Computed properties of TiV2O4 (Imma)

The starting structure is a calculated one from the Open Quantum Materials Database.

Structure relaxed by HSE06 in a DFT program. Relaxed separately: r2SCAN and PBEsol.

Computing times, on virtual CPUs of a shared Intel Xeon server
Method | k-points | One run
HSE06 | 3×3×3 | 83 s on 2 CPUs
PBEsol | 6×6×6 | 1.9 min on 1 CPU
r2SCAN | 6×6×6 | 2.7 min on 1 CPU
r2SCAN (second run) | 6×6×6 | 1.7 min on 1 CPU
PBEsol+DMFT (w2dynamics) | 8×8×8 | not given
One run is the wall time to compute the 14-atom cell from scratch, at fixed geometry with those k-points, plus any analysis of its bands, orbitals and charges, which differs between methods. Semilocal runs correct the energies, forces and stresses of HSE06 for a coarse k-mesh, and a single run's time leaves them out. DMFT's k-points and times are for primitive cells, which can have fewer atoms, and one run covers its bands and all the iterations of its loop.

To within 0.02 Å, the relaxed crystal has the higher symmetry I41/amd. In a test of crystals so near a higher symmetry, about one in twenty had stopped over 1 meV per atom short of its minimum. The HSE06 k-mesh is coarse, which can put its gap about 0.05 eV off. Bulk TiV2O4 was computed with one antiparallel order, which can lower its symmetry. At its relaxed geometry under PBEsol, the parallel order ends about 240 meV per magnetic atom higher, and no other order was tried. That test may not hold for HSE06, which finds much larger moments.

The crystal is orthorhombic (Imma). Its primitive cell in extended XYZ format, in Å:
14
Lattice="0 4.2723 4.2723 4.2028 0.0021 4.2702 4.2028 4.2702 0.0021" pbc="T T T"
O 7.332 7.48 7.48
O 3.175 3.2 3.2
O 3.175 5.344 5.344
O 7.332 5.336 5.336
O 5.276 5.338 7.479
O 5.231 5.343 3.202
O 5.231 3.202 5.343
O 5.276 7.479 5.338
Ti 6.306 6.408 6.408
Ti 4.201 4.272 4.272
V 1.051 1.068 1.068
V 1.051 3.204 3.204
V 3.152 3.203 1.069
V 3.152 1.069 3.203

At 0 K, HSE06 finds no imaginary vibration at the zone centre, though PBEsol finds it unstable, with imaginary vibration at the zone centre (down to 44i cm⁻¹). The machine-learned potential MACE-MPA-0 relaxes the crystal into a higher symmetry, or very nearly so.

Property | Method and value
Band gap (eV) | HSE06 gives 1.89, r2SCAN gives 0.50, PBEsol gives 0.00
Formation energy (eV/atom) | HSE06 gives −2.858, r2SCAN gives −2.768, PBEsol gives −2.378
Volume per atom (Å³) | HSE06 gives 10.95, r2SCAN gives 10.87, PBEsol gives 10.45
Bulk modulus (GPa) | PBEsol gives 192
Shear modulus (GPa) | PBEsol gives 39
Debye temperature from elasticity (K) | PBEsol gives 435

Dynamical mean-field theory (PBEsol+DMFT in w2dynamics; U = 4.6 eV and J = 0.57 eV on Ti d; U = 5.8 eV and J = 0.64 eV on V d; a static U of 8 eV on O p) describes the paramagnet at 600 K. Such results depend on U and J, and a gap is typically 0.6 eV off. The paramagnet is an insulator, whose states are 93% Ti and V d just below the gap and 93% just above. It has a gap of about 2.3 eV and unscreened d moments of up to 2.9 μB.